Crystal record: Sr3LaMgIn3 (R3m)

This crystal was derived from Ca4MgIn3 (R-3m) by replacing Ca by La, then replacing 75% of the La by Sr in an ordered pattern.

Structure relaxed by r2SCAN in our DFT code. Also run on that structure: the hybrid HSE06 (our DFT code). Relaxed separately: PBEsol (our DFT code) and the machine-learned potential PET-MAD-S 1.6.

Computing times, on virtual CPUs of a shared AMD EPYC server
Method | k-points | One run
r2SCAN (our DFT code) | 8×8×8 | 2.6 min on 1 CPU
r2SCAN (VASP) | 8×8×8 | not given
PBEsol (our DFT code) | 8×8×8 | 97 s on 1 CPU
mBEEF (VASP) | 8×8×8 | not given
r2SCAN+SOC (our DFT code) | 8×8×8 | 4.6 min on 2 CPUs
HSE06 (our DFT code) | 7×7×7 | 3.3 min on 12 CPUs
PET-MAD-S 1.6 | n/a | under 1 s on 1 CPU
One run is the wall time to compute the 8-atom cell from scratch, at fixed geometry with those k-points, plus any analysis of its bands, orbitals and charges, which differs between methods.

HSE06 tends to make a metal's bands too wide and its moments too large, so a GGA is often nearer to measurement. The density of states is a broadened average over interpolated bands, and can be 20% or more from the value at the Fermi level itself.

The crystal is trigonal (R3m). Its primitive cell in extended XYZ format, in Å:
8
Lattice="5.7139 0 0 -2.8569 -4.9484 0 0 3.2989 -9.3762" pbc="T T T"
Mg 0 0 -0.07
Sr 2.857 -1.649 -5.837
Sr 2.857 1.649 -8.13
Sr 0 -3.299 -1.201
La 0 0 -3.591
In 0 -3.299 -4.647
In 2.857 -1.649 -2.269
In 0 0 -7.07

At 0 K, PET-MAD-S 1.6 finds no imaginary vibration in a supercell of 32 atoms. Its r2SCAN energy of mixing from La4MgIn3 and Sr4MgIn3 in the R-3m structure is +12 meV/atom.

Property | Method and value
Formation energy (eV/atom) | r2SCAN gives −0.449, PBEsol gives −0.374, PET-MAD-S 1.6 gives −0.451
Volume per atom (Å³) | r2SCAN gives 33.14, PBEsol gives 31.72, PET-MAD-S 1.6 gives 32.92
Bulk modulus (GPa) | PET-MAD-S 1.6 gives 32
Density of states within 0.4 eV of E_F (states/eV per atom) | r2SCAN gives 0.61, HSE06 gives 0.52, PBEsol gives 0.69

It has no band gap in r2SCAN. It has none in HSE06 either.